Monoclinic Ba2Ir2SO3 from first principles

Ba2Ir2SO3 was modelled from BaIrO2 (Cmcm) by replacing 25% of the O by S in an ordered pattern.

How was it computed?
Structure relaxed by r2SCAN in our DFT code. Also run on that structure: the hybrid HSE06 (our DFT code). Relaxed separately: PBEsol (our DFT code) and the machine-learned potential MACE-MPA-0.

Computing times, on virtual CPUs of a shared AMD EPYC server
Method | k-points | One run
r2SCAN (our DFT code) | 7×7×7 | 2.2 min on 1 CPU
r2SCAN (GPAW) | 7×7×7 | not given
PBEsol (our DFT code) | 7×7×7 | 90 s on 1 CPU
mBEEF (VASP) | 7×7×7 | not given
LAK (VASP) | 7×7×7 | not given
HSE06 (our DFT code) | 6×6×6 | 2.4 min on 4 CPUs
HISS (our DFT code) | 6×6×6 | 2.1 min on 4 CPUs
MACE-MPA-0 | n/a | under 1 s on 1 CPU
One run is the wall time to compute the 8-atom cell from scratch, at fixed geometry with those k-points, plus any analysis of its bands, orbitals and charges, which differs between methods.

A machine-learned potential finds that this structure, once disturbed, distorts and gains at least 29 meV per atom. The formation energy's elemental references include the S8 molecule. HSE06 tends to make a metal's bands too wide and its moments too large, so a GGA is often nearer to measurement. The density of states is a broadened average over interpolated bands, and can be 20% or more from the value at the Fermi level itself.

Where are the atoms?
Monoclinic, Pm (No. 6), with a = 5.465 Å, b = 5.297 Å, c = 5.955 Å, β = 116.9°
S 1a (0.211, 0, 0.839)
O 1b (0.819, 1/2, 0.157), 1b (0.823, 1/2, 0.715), 1a (0.162, 0, 0.297)
Ba 1a (0.690, 0, 0.346), 1b (0.302, 1/2, 0.632)
Ir 2c (0.996, 0.254, 0.007)

What does the calculation predict?
Property | Method and value
Formation energy (eV/atom) | r2SCAN gives −1.566, PBEsol gives −1.431, MACE-MPA-0 gives −1.418
Volume per atom (Å³) | r2SCAN gives 19.21, PBEsol gives 18.63, MACE-MPA-0 gives 19.38
Density of states within 0.4 eV of E_F (states/eV per atom) | r2SCAN gives 0.35, HSE06 gives 0.28, PBEsol gives 0.35

It has no band gap in r2SCAN. It has none in HSE06 or HISS either.

What is known of its stability?
At 0 K, PBEsol finds it unstable, with imaginary vibration at the zone centre (down to 28i cm⁻¹).